Relaxed structures: Zr3NiO

Biaxial strain was applied to Zr3NiO in the (010) plane. Positive strain is tensile. The atoms and the rest of the lattice relaxed, so that the only stress is the imposed one.

Zr3NiO (Cmcm), -0.75% biaxial strain in the (010) plane, relaxed in r2SCAN:
{"group": "Cmcm", "cell": {"a": 3.31, "b": 11.014, "c": 8.721}, "sites": [["Ni", "4c", 0, 0.2456, 0.25], ["O", "4a", 0, 0, 0], ["Zr", "4c", 0, 0.0652, 0.75], ["Zr", "8f", 0, 0.3646, 0.5597]]}

Zr3NiO (Cmcm), -0.75% biaxial strain in the (010) plane, relaxed in PBEsol:
{"group": "Cmcm", "cell": {"a": 3.288, "b": 10.879, "c": 8.655}, "sites": [["Ni", "4c", 0, 0.2457, 0.25], ["O", "4a", 0, 0, 0], ["Zr", "4c", 0, 0.0644, 0.75], ["Zr", "8f", 0, 0.3651, 0.5587]]}

Zr3NiO (Cmcm), -0.75% biaxial strain in the (010) plane, relaxed in r2SCAN+rVV10:
{"group": "Cmcm", "cell": {"a": 3.302, "b": 10.98, "c": 8.697}, "sites": [["Ni", "4c", 0, 0.2457, 0.25], ["O", "4a", 0, 0, 0], ["Zr", "4c", 0, 0.0651, 0.75], ["Zr", "8f", 0, 0.3645, 0.5596]]}

Zr3NiO (Cmcm), +0.75% biaxial strain in the (010) plane, relaxed in r2SCAN+rVV10:
{"group": "Cmcm", "cell": {"a": 3.352, "b": 10.845, "c": 8.828}, "sites": [["Ni", "4c", 0, 0.2441, 0.25], ["O", "4a", 0, 0, 0], ["Zr", "4c", 0, 0.066, 0.75], ["Zr", "8f", 0, 0.365, 0.5596]]}

Zr3NiO (Cmcm), +1.5% biaxial strain in the (010) plane, relaxed in r2SCAN+rVV10:
{"group": "Cmcm", "cell": {"a": 3.377, "b": 10.78, "c": 8.894}, "sites": [["Ni", "4c", 0, 0.2433, 0.25], ["O", "4a", 0, 0, 0], ["Zr", "4c", 0, 0.0665, 0.75], ["Zr", "8f", 0, 0.3653, 0.5597]]}

Zr3NiO (Cmcm), +1.5% biaxial strain in the (010) plane, relaxed in HSE06:
{"group": "Cmcm", "cell": {"a": 3.367, "b": 10.801, "c": 8.913}, "sites": [["Ni", "4c", 0, 0.241, 0.25], ["O", "4a", 0, 0, 0], ["Zr", "4c", 0, 0.0676, 0.75], ["Zr", "8f", 0, 0.3671, 0.5601]]}

Zr3NiO (Cmcm), +1.5% biaxial strain in the (010) plane, other dimensions held, relaxed in r2SCAN:
{"group": "Cmcm", "cell": {"a": 3.385, "b": 10.945, "c": 8.918}, "sites": [["Ni", "4c", 0, 0.2435, 0.25], ["O", "4a", 0, 0, 0], ["Zr", "4c", 0, 0.0667, 0.75], ["Zr", "8f", 0, 0.3656, 0.56]]}

Zr3NiO (Cmcm), +1.5% biaxial strain in the (010) plane, other dimensions held, relaxed in PBEsol:
{"group": "Cmcm", "cell": {"a": 3.363, "b": 10.808, "c": 8.851}, "sites": [["Ni", "4c", 0, 0.2436, 0.25], ["O", "4a", 0, 0, 0], ["Zr", "4c", 0, 0.0657, 0.75], ["Zr", "8f", 0, 0.3659, 0.5587]]}

Zr3NiO (Cmcm), +1.5% biaxial strain in the (010) plane, other dimensions held, relaxed in r2SCAN+rVV10:
{"group": "Cmcm", "cell": {"a": 3.377, "b": 10.912, "c": 8.894}, "sites": [["Ni", "4c", 0, 0.2436, 0.25], ["O", "4a", 0, 0, 0], ["Zr", "4c", 0, 0.0665, 0.75], ["Zr", "8f", 0, 0.3654, 0.5598]]}
